Relaxed structures: AsS

In AsS, every As atom was replaced by P, Sb or Bi. Each began in the structure of AsS, and the atoms and the lattice relaxed within its symmetry.

AsS (C2/m), relaxed in rVV10:
{"group": "C2/m", "cell": {"a": 12.906, "b": 3.46, "c": 4.381, "beta": 96.97}, "sites": [["As", "4i", 0.0907, 0, 0.4111], ["S", "4i", 0.149, 0.5, 0.748]]}

AsS (C2/m), relaxed in HSE06+D3(BJ):
{"group": "C2/m", "cell": {"a": 12.577, "b": 3.319, "c": 4.383, "beta": 100.77}, "sites": [["As", "4i", 0.0853, 0, 0.4008], ["S", "4i", 0.1553, 0.5, 0.7312]]}

PS (C2/m), relaxed in rVV10:
{"group": "C2/m", "cell": {"a": 12.576, "b": 3.208, "c": 4.615, "beta": 101.09}, "sites": [["P", "4i", 0.0811, 0, 0.4256], ["S", "4i", 0.1491, 0.5, 0.7282]]}

PS (C2/m), relaxed in HSE06+D3(BJ):
{"group": "C2/m", "cell": {"a": 12.285, "b": 3.13, "c": 4.453, "beta": 101.05}, "sites": [["P", "4i", 0.0801, 0, 0.419], ["S", "4i", 0.1503, 0.5, 0.7227]]}

SbS (C2/m), relaxed in rVV10:
{"group": "C2/m", "cell": {"a": 14.059, "b": 3.858, "c": 4.153, "beta": 101.35}, "sites": [["S", "4i", 0.1372, 0.5, 0.2362], ["Sb", "4i", 0.1081, 0, 0.6173]]}

BiS (C2/m), relaxed in rVV10:
{"group": "C2/m", "cell": {"a": 14.572, "b": 4.005, "c": 4.021, "beta": 104.21}, "sites": [["Bi", "4i", 0.1137, 0, 0.6116], ["S", "4i", 0.1433, 0.5, 0.1652]]}

BiS (C2/m), relaxed in HSE06+D3(BJ):
{"group": "C2/m", "cell": {"a": 14.052, "b": 3.899, "c": 3.922, "beta": 104.43}, "sites": [["Bi", "4i", 0.114, 0, 0.6224], ["S", "4i", 0.1397, 0.5, 0.1798]]}

PS (C2/m), held on the lattice of AsS, relaxed in rVV10:
{"group": "C2/m", "cell": {"a": 12.907, "b": 3.46, "c": 4.378, "beta": 96.94}, "sites": [["P", "4i", 0.0805, 0, 0.4202], ["S", "4i", 0.1352, 0.5, 0.7254]]}

PS (C2/m), held on the lattice of AsS, relaxed in HSE06+D3(BJ):
{"group": "C2/m", "cell": {"a": 12.577, "b": 3.319, "c": 4.384, "beta": 100.76}, "sites": [["P", "4i", 0.0775, 0, 0.4148], ["S", "4i", 0.1424, 0.5, 0.717]]}
